Relaxed structures: PtSSe

Sheets with different numbers of (100) layers were taken from layered PtSSe, stacked as in the bulk. Indices refer to the conventional cell of the ordered crystal (Cm). On the hexagonal axes of the simpler crystal in which S and Se aren't told apart, (100) is of the type {0001}. Each sheet stands free in vacuum, and its atoms and in-plane lattice relaxed.

PtSSe (Cm), relaxed in HSE06+D3 (VASP):
{"group": "Cm", "cell": {"a": 21.706, "b": 3.622, "c": 6.273, "beta": 106.78}, "sites": [["Pt", "2a", 0.0022, 0.5, 0.4951], ["Pt", "2a", 0.0032, 0, 0.0101], ["Pt", "2a", 0.2451, 0, 0.2452], ["Pt", "2a", 0.2453, 0.5, 0.7455], ["S", "2a", 0.0607, 0.5, 0.2278], ["S", "2a", 0.1883, 0, 0.5221], ["S", "2a", 0.1884, 0.5, 0.0218], ["S", "2a", 0.4446, 0.5, 0.2773], ["Se", "2a", 0.0646, 0, 0.7305], ["Se", "2a", 0.3082, 0.5, 0.4745], ["Se", "2a", 0.3085, 0, 0.9754], ["Se", "2a", 0.4409, 0, 0.7747]]}

PtSSe (Cm), relaxed in rVV10 (our DFT code):
{"group": "Cm", "cell": {"a": 21.478, "b": 3.723, "c": 6.446, "beta": 107.43}, "sites": [["Pt", "2a", 0.2544, 0, 0.2546], ["Pt", "2a", 0.2548, 0.5, 0.7548], ["Pt", "2a", 0.4969, 0.5, 0.0043], ["Pt", "2a", 0.4981, 0, 0.4905], ["S", "2a", 0.0584, 0, 0.3908], ["S", "2a", 0.314, 0, 0.6469], ["S", "2a", 0.3142, 0.5, 0.1479], ["S", "2a", 0.4369, 0, 0.1045], ["Se", "2a", 0.0618, 0.5, 0.8955], ["Se", "2a", 0.1885, 0.5, 0.3558], ["Se", "2a", 0.1891, 0, 0.8554], ["Se", "2a", 0.433, 0.5, 0.5989]]}

A sheet of PtSSe (Cm), 1 layer, relaxed in HSE06+D3 (VASP):
6
Lattice="6.2231 0 0 0 3.5922 0 0 0 15.5743" pbc="T T F"
Se 2.071 0 6.517
Se 5.182 1.796 6.517
Pt 6.219 0 7.854
Pt 3.108 1.796 7.854
S 4.145 0 9.061
S 1.034 1.796 9.061

A sheet of PtSSe (Cm), 1 layer, relaxed in rVV10 (our DFT code):
6
Lattice="6.363 0 0 0 3.6737 0 0 0 15.5743" pbc="T T F"
Se 2.117 0 6.478
Se 5.299 1.837 6.478
Pt 6.359 0 7.856
Pt 3.178 1.837 7.856
S 4.238 0 9.098
S 1.057 1.837 9.098

A sheet of PtSSe (Cm), 1 layer, relaxed in r2SCAN+D3(BJ) (our DFT code):
6
Lattice="6.244 0 0 0 3.6061 0 0 0 15.5743" pbc="T T F"
Se 2.078 0 6.503
Se 5.2 1.803 6.503
Pt 6.24 0 7.853
Pt 3.118 1.803 7.853
S 4.159 0 9.076
S 1.037 1.803 9.076

A sheet of PtSSe (Cm), 2 layers, relaxed in HSE06+D3 (VASP):
12
Lattice="6.2445 0 0 0 3.6041 0 0 0 20.6426" pbc="T T F"
Se 2.073 0 6.434
Se 5.2 1.802 6.434
Pt 6.239 0 7.769
Pt 3.116 1.802 7.766
S 4.155 0 8.955
S 1.037 1.802 8.958
Se 5.203 1.802 11.617
S 2.075 0 11.702
Pt 0.04 0 12.919
Pt 3.077 1.802 12.901
S 1.042 1.802 14.136
Se 4.158 0 14.222

A sheet of PtSSe (Cm), 2 layers, relaxed in rVV10 (our DFT code):
12
Lattice="6.397 0 0 0 3.6927 0 0 0 20.6426" pbc="T T F"
Se 2.125 0 6.43
Se 5.329 1.846 6.429
Pt 6.393 0 7.807
Pt 3.194 1.846 7.805
S 4.258 0 9.027
S 1.064 1.846 9.033
Se 5.329 1.846 11.544
S 2.123 0 11.629
Pt 0.041 0 12.883
Pt 3.149 1.846 12.863
S 1.066 1.846 14.138
Se 4.258 0 14.225

A sheet of PtSSe (Cm), 2 layers, relaxed in r2SCAN+D3(BJ) (our DFT code):
12
Lattice="6.2689 0 0 0 3.6186 0 0 0 20.6426" pbc="T T F"
Se 2.082 0 6.436
Se 5.222 1.809 6.436
Pt 6.265 0 7.788
Pt 3.13 1.809 7.784
S 4.172 0 8.987
S 1.043 1.809 8.992
Se 5.222 1.809 11.586
S 2.081 0 11.668
Pt 0.038 0 12.9
Pt 3.088 1.809 12.882
S 1.045 1.809 14.135
Se 4.172 0 14.219
